Relaxed structures: BiSb3Se3Te3

Sheets with different numbers of (100) layers were taken from layered BiSb3Se3Te3, stacked as in the bulk. Indices refer to the conventional cell of the ordered crystal (Cm). Each sheet stands free in vacuum, and its atoms and in-plane lattice relaxed.

BiSb3Se3Te3 (Cm), relaxed in PBE+D3(BJ) (VASP):
{"group": "Cm", "cell": {"a": 19.648, "b": 4.179, "c": 7.238, "beta": 97.09}, "sites": [["Bi", "2a", 0.1033, 0.5, 0.2022], ["Sb", "2a", 0.1083, 0, 0.701], ["Sb", "2a", 0.3928, 0, 0.8056], ["Sb", "2a", 0.3995, 0.5, 0.2944], ["Se", "2a", 0.1842, 0.5, 0.887], ["Se", "2a", 0.1844, 0, 0.4027], ["Se", "2a", 0.3194, 0, 0.1076], ["Te", "2a", 0.0009, 0, 0.9942], ["Te", "2a", 0.3074, 0.5, 0.6003], ["Te", "2a", 0.4999, 0, 0.505]]}

BiSb3Se3Te3 (Cm), relaxed in PBE+D3 (SIESTA):
{"group": "Cm", "cell": {"a": 19.897, "b": 4.267, "c": 7.392, "beta": 97.19}, "sites": [["Bi", "2a", 0.397, 0, 0.7977], ["Sb", "2a", 0.1002, 0, 0.7056], ["Sb", "2a", 0.1063, 0.5, 0.195], ["Sb", "2a", 0.3929, 0.5, 0.2989], ["Se", "2a", 0.1793, 0.5, 0.8932], ["Se", "2a", 0.3173, 0.5, 0.5974], ["Se", "2a", 0.3177, 0, 0.1131], ["Te", "2a", 0, 0.5, 0.4967], ["Te", "2a", 0.1906, 0, 0.3986], ["Te", "2a", 0.4985, 0.5, 0.0039]]}

A sheet of BiSb3Se3Te3 (Cm), 1 layer, relaxed in PBE+D3(BJ) (VASP):
10
Lattice="7.1909 0 0 0 4.1516 0 0 0 20.3517" pbc="T T F"
Te 4.786 0 6.444
Se 1.212 2.076 6.739
Sb 6.048 2.076 8.129
Sb 2.361 0 8.313
Te 7.154 0 10.249
Te 3.632 2.076 10.252
Bi 1.212 2.076 12.301
Sb 4.761 0 12.393
Se 2.479 0 13.884
Se 5.905 2.076 13.857

A sheet of BiSb3Se3Te3 (Cm), 1 layer, relaxed in PBE+D3 (SIESTA):
10
Lattice="7.3337 0 0 0 4.2354 0 0 0 20.3517" pbc="T T F"
Te 4.886 0 6.426
Se 1.233 2.118 6.7
Sb 6.167 2.118 8.118
Sb 2.413 0 8.288
Te 3.692 2.118 10.249
Te 7.307 0 10.258
Bi 1.233 2.118 12.319
Sb 4.857 0 12.408
Se 2.518 0 13.908
Se 6.03 2.118 13.887

A sheet of BiSb3Se3Te3 (Cm), 2 layers, relaxed in PBE+D3(BJ) (VASP):
20
Lattice="7.2127 0 0 0 4.1638 0 0 0 30.099" pbc="T T F"
Te 4.797 0 6.423
Se 1.223 2.082 6.728
Sb 6.06 2.082 8.105
Sb 2.371 0 8.282
Te 7.169 0 10.212
Te 3.658 2.082 10.229
Bi 1.209 2.082 12.241
Sb 4.79 0 12.358
Se 2.456 0 13.834
Se 5.963 2.082 13.834
Te 3.59 2.082 16.271
Se 7.211 0 16.49
Sb 4.87 0 17.944
Sb 1.153 2.082 18.076
Te 2.42 0 20.012
Te 5.972 2.082 20.044
Bi 0.011 0 22.09
Sb 3.571 2.082 22.152
Se 4.704 0 23.617
Se 1.286 2.082 23.652

A sheet of BiSb3Se3Te3 (Cm), 2 layers, relaxed in PBE+D3 (SIESTA):
20
Lattice="7.3566 0 0 0 4.2498 0 0 0 30.099" pbc="T T F"
Te 4.907 0 6.322
Se 1.245 2.125 6.601
Sb 6.186 2.125 8.013
Sb 2.429 0 8.17
Te 7.334 0 10.139
Te 3.717 2.125 10.141
Bi 1.235 2.125 12.179
Sb 4.893 0 12.278
Se 2.509 0 13.761
Se 6.083 2.125 13.763
Te 3.66 2.125 16.342
Se 7.35 0 16.555
Sb 4.96 0 18.01
Sb 1.174 2.125 18.15
Te 2.455 0 20.097
Te 6.094 2.125 20.134
Bi 0.004 0 22.184
Sb 3.638 2.125 22.261
Se 4.803 0 23.735
Se 1.293 2.125 23.759
